Relaxed structures: GaAlO3

In GaAlO3, one O atom in 24 (next to 1 Al and 2 Ga) was replaced by N or P. All runs used one cell of 40 atoms, in which the atoms and the lattice relaxed.

GaAlO3 (Cc), relaxed in PBEsol:
{"group": "Cc", "cell": {"a": 9.849, "b": 5.614, "c": 5.01, "beta": 90.81}, "sites": [["Al", "4a", 0.3335, 0.3409, 0.4306], ["Ga", "4a", 0.1649, 0.166, 0.9252], ["O", "4a", 0.22, 0.1284, 0.5737], ["O", "4a", 0.285, 0.3842, 0.089], ["O", "4a", 0.4966, 0.2695, 0.5093]]}

N substituting for O (next to 1 Al and 2 Ga) in GaAlO3 (Cc), 1 in 24, spin-polarized, relaxed in PBEsol:
40
Lattice="-0.0318 5.6492 5.0317 -0.0427 -5.6514 5.0341 9.8267 0.0095 -0.0733" pbc="T T T"
O 7.02 -2.179 2.002
O 2.115 0.662 2.037
O 2.729 -2.095 2.113
O 7.639 0.727 2.068
O 0.019 -1.267 2.435
O 4.936 1.541 2.436
Al 1.623 -0.881 2.833
Ga 8.177 -0.928 2.824
Al 6.546 1.918 2.833
Ga 3.272 1.904 2.858
O 6.998 2.165 4.54
O 2.694 -3.541 4.628
O 6.966 -3.511 4.552
N 7.611 -0.712 4.613
O 2.071 -0.636 4.551
O 2.727 2.105 4.629
O 7.645 4.905 4.604
O 2.089 5.002 4.555
O 4.918 4.125 4.95
O -0.012 -4.357 4.988
O 4.894 -1.561 4.958
O 0.013 1.362 5.05
Ga 8.155 -4.739 5.341
Al 6.521 3.711 5.33
Al 1.594 -4.756 5.361
Al 6.48 -1.995 5.38
Ga 3.213 -1.886 5.374
Al 1.615 0.912 5.371
Ga 8.178 0.943 5.379
Ga 3.254 3.762 5.375
O 6.972 -2.182 7.08
O 2.681 -2.098 7.145
O 2.088 0.651 7.076
O 7.637 0.755 7.167
O -0.026 -1.278 7.483
O 4.897 1.544 7.468
Al 1.579 -0.885 7.877
Ga 8.135 -0.922 7.864
Ga 3.235 1.901 7.896
Al 6.501 1.944 7.857

P substituting for O (next to 1 Al and 2 Ga) in GaAlO3 (Cc), 1 in 24, spin-polarized, relaxed in PBEsol:
40
Lattice="-0.0195 5.6842 5.0698 -0.1706 -5.683 5.0679 9.8141 0.132 -0.1862" pbc="T T T"
O 6.997 -2.167 1.937
O 2.143 0.758 1.937
O 2.707 -2.034 2.045
O 0.071 -1.084 2.025
O 7.613 0.749 2.031
O 4.941 1.609 2.387
Ga 8.286 -0.946 2.6
Al 1.609 -0.782 2.694
Ga 3.274 1.997 2.785
Al 6.546 1.895 2.891
O 2.48 -3.476 4.54
O 1.897 -0.534 4.463
O 2.093 5.116 4.5
O 6.66 -3.615 4.607
O 2.728 2.186 4.562
O 6.948 2.167 4.596
O 7.658 4.94 4.601
O 9.597 -4.18 4.822
P 8.094 -0.966 4.823
O 4.898 4.206 4.911
O 4.72 -1.519 4.989
Ga 7.999 -4.753 5.323
Al 1.414 -4.72 5.311
Ga 3.009 -1.828 5.309
Al 1.578 1.047 5.332
O 0.036 1.757 5.288
Ga 3.233 3.845 5.337
Al 6.491 3.762 5.299
Al 6.204 -2.148 5.529
Ga 8.285 1.181 5.528
O 2.04 0.679 7.031
O 2.517 -2.057 7.093
O 6.765 -2.188 7.228
O 9.65 -1.112 7.348
O 7.569 0.874 7.269
O 4.8 1.681 7.434
Ga 7.967 -0.869 7.868
Al 1.461 -0.824 7.856
Ga 3.131 1.97 7.88
Al 6.392 2.045 7.899

P substituting for O (next to 1 Al and 2 Ga) in GaAlO3 (Cc), 1 in 24, spin-polarized, relaxed in r2SCAN:
40
Lattice="-0.0104 5.6651 5.0669 -0.1712 -5.6691 5.0704 9.8108 0.1401 -0.1781" pbc="T T T"
O 6.997 -2.168 1.918
O 2.142 0.757 1.942
O 7.607 0.749 2.009
O 2.717 -2.023 2.055
O 0.087 -1.108 2.057
O 4.941 1.607 2.421
Ga 8.277 -0.941 2.57
Al 1.619 -0.778 2.703
Ga 3.271 1.99 2.794
Al 6.552 1.892 2.878
O 2.478 -3.464 4.549
O 1.903 -0.528 4.468
O 2.113 5.106 4.504
O 6.663 -3.588 4.592
O 2.731 2.181 4.571
O 6.965 2.174 4.575
O 7.659 4.93 4.593
P 8.045 -0.923 4.781
O 9.601 -4.18 4.852
O 4.904 4.189 4.933
O 4.709 -1.521 5.027
Al 1.42 -4.705 5.32
Ga 7.987 -4.728 5.307
Ga 2.998 -1.822 5.324
Al 1.589 1.045 5.342
O 0.047 1.741 5.305
Ga 3.238 3.835 5.343
Al 6.499 3.755 5.286
Al 6.205 -2.133 5.522
Ga 8.285 1.198 5.535
O 2.047 0.677 7.036
O 2.52 -2.053 7.106
O 6.779 -2.188 7.21
O 7.568 0.866 7.264
O 4.803 1.672 7.457
O -0.146 -1.233 7.576
Ga 7.975 -0.874 7.868
Al 1.474 -0.821 7.87
Ga 3.133 1.964 7.886
Al 6.396 2.036 7.888
